Y2CuAgC (P4/mmm)

This crystal was built from Y2RuAgC (P4/mmm) by replacing Ru by Cu.

How was it computed?
Our DFT code relaxed the cell in r2SCAN, with our DFT code's soft PAW datasets, plane waves to 500 eV, Gaussian smearing of 0.1 eV. A copy was also relaxed with the hybrid HSE06 (our DFT code) and PBEsol (our DFT code).

Computing times, on virtual CPUs of a shared AMD EPYC server
Method | k-points | One run
r2SCAN (our DFT code) | 8×8×10 | 48 s on 1 CPU
PBEsol (our DFT code) | 8×8×10 | 30 s on 1 CPU
MS-PBEl (VASP) | 8×8×10 | not given
HSE06 (our DFT code) | 7×7×8 | 54 s on 4 CPUs
HISS (our DFT code) | 7×7×8 | 56 s on 4 CPUs
One run is the wall time to compute the 5-atom cell from scratch, at fixed geometry with those k-points, plus any analysis of its bands, orbitals and charges, which differs between methods.

The formation energy's elemental references include diamond-cubic C. HSE06 tends to make a metal's bands too wide and its moments too large, so a GGA is often nearer to measurement. The density of states is a broadened average over interpolated bands, and can be 20% or more from the value at the Fermi level itself.

Where are the atoms?
data_Y2CuAgC
_symmetry_space_group_name_H-M 'P4/mmm'
_symmetry_Int_Tables_number 123
_cell_length_a 4.972
_cell_length_b 4.972
_cell_length_c 3.817
_cell_angle_alpha 90
_cell_angle_beta 90
_cell_angle_gamma 90
loop_
_atom_site_label
_atom_site_fract_x
_atom_site_fract_y
_atom_site_fract_z
C1 0 0 0.5
Y1 0 0.5 0.5
Cu1 0 0 0
Ag1 0.5 0.5 0

What does the calculation predict?
Property | Method and value
Formation energy (eV/atom) | r2SCAN gives −0.280, HSE06 gives −0.216, PBEsol gives −0.232
Volume per atom (Å³) | r2SCAN gives 18.87, HSE06 gives 19.12, PBEsol gives 18.31
Bulk modulus (GPa) | HSE06 gives 92, PBEsol gives 102
Density of states at E_F (states/eV per atom) | r2SCAN gives 0.69, HSE06 gives 0.59, PBEsol gives 0.74
Shear modulus (GPa) | HSE06 gives 40, PBEsol gives 46
Debye temperature from elasticity (K) | HSE06 gives 313, PBEsol gives 333

It has no band gap in r2SCAN. It has none in HSE06 or HISS either.

What is known of its stability?
At 0 K, r2SCAN finds no imaginary vibration at the zone centre, though the machine-learned potential MACE-MPA-0 finds a vibration that is very soft or unstable.